Relaxed structures: CuSe

Biaxial strain was applied to CuSe in the (0001) plane. Positive strain is tensile. The atoms and the rest of the lattice relaxed, so that the only stress is the imposed one.

CuSe (P63/mmc), unstable to distortion according to a learned potential, relaxed in r2SCAN (VASP):
{"group": "P6_3/mmc", "cell": {"a": 3.987, "c": 17.343}, "sites": [["Cu", "2d", "1/3", "2/3", 0.75], ["Cu", "4f", "1/3", "2/3", 0.1075], ["Se", "2c", "1/3", "2/3", 0.25], ["Se", "4e", 0, 0, 0.0692]]}

CuSe (P63/mmc), -0.75% biaxial strain in the (0001) plane, relaxed in r2SCAN (VASP):
{"group": "P6_3/mmc", "cell": {"a": 3.957, "c": 17.401}, "sites": [["Cu", "2d", "1/3", "2/3", 0.75], ["Cu", "4f", "1/3", "2/3", 0.1084], ["Se", "2c", "1/3", "2/3", 0.25], ["Se", "4e", 0, 0, 0.069]]}

CuSe (P63/mmc), -0.75% biaxial strain in the (0001) plane, relaxed in PBE (VASP):
{"group": "P6_3/mmc", "cell": {"a": 4.002, "c": 17.608}, "sites": [["Cu", "2d", "1/3", "2/3", 0.75], ["Cu", "4f", "1/3", "2/3", 0.1083], ["Se", "2c", "1/3", "2/3", 0.25], ["Se", "4e", 0, 0, 0.069]]}

CuSe (P63/mmc), +0.75% biaxial strain in the (0001) plane, relaxed in r2SCAN (VASP):
{"group": "P6_3/mmc", "cell": {"a": 4.017, "c": 17.293}, "sites": [["Cu", "2d", "1/3", "2/3", 0.75], ["Cu", "4f", "1/3", "2/3", 0.107], ["Se", "2c", "1/3", "2/3", 0.25], ["Se", "4e", 0, 0, 0.0695]]}

CuSe (P63/mmc), +0.75% biaxial strain in the (0001) plane, relaxed in PBE (VASP):
{"group": "P6_3/mmc", "cell": {"a": 4.062, "c": 17.502}, "sites": [["Cu", "2d", "1/3", "2/3", 0.75], ["Cu", "4f", "1/3", "2/3", 0.1073], ["Se", "2c", "1/3", "2/3", 0.25], ["Se", "4e", 0, 0, 0.0695]]}

CuSe (P63/mmc), +1.5% biaxial strain in the (0001) plane, relaxed in r2SCAN (VASP):
{"group": "P6_3/mmc", "cell": {"a": 4.047, "c": 17.247}, "sites": [["Cu", "2d", "1/3", "2/3", 0.75], ["Cu", "4f", "1/3", "2/3", 0.1067], ["Se", "2c", "1/3", "2/3", 0.25], ["Se", "4e", 0, 0, 0.0697]]}

CuSe (P63/mmc), +1.5% biaxial strain in the (0001) plane, other dimensions held, relaxed in r2SCAN (VASP):
{"group": "P6_3/mmc", "cell": {"a": 4.047, "c": 17.346}, "sites": [["Cu", "2d", "1/3", "2/3", 0.75], ["Cu", "4f", "1/3", "2/3", 0.1069], ["Se", "2c", "1/3", "2/3", 0.25], ["Se", "4e", 0, 0, 0.0694]]}

CuSe (P63/mmc), +1.5% biaxial strain in the (0001) plane, other dimensions held, relaxed in PBE (VASP):
{"group": "P6_3/mmc", "cell": {"a": 4.093, "c": 17.555}, "sites": [["Cu", "2d", "1/3", "2/3", 0.75], ["Cu", "4f", "1/3", "2/3", 0.1071], ["Se", "2c", "1/3", "2/3", 0.25], ["Se", "4e", 0, 0, 0.0695]]}
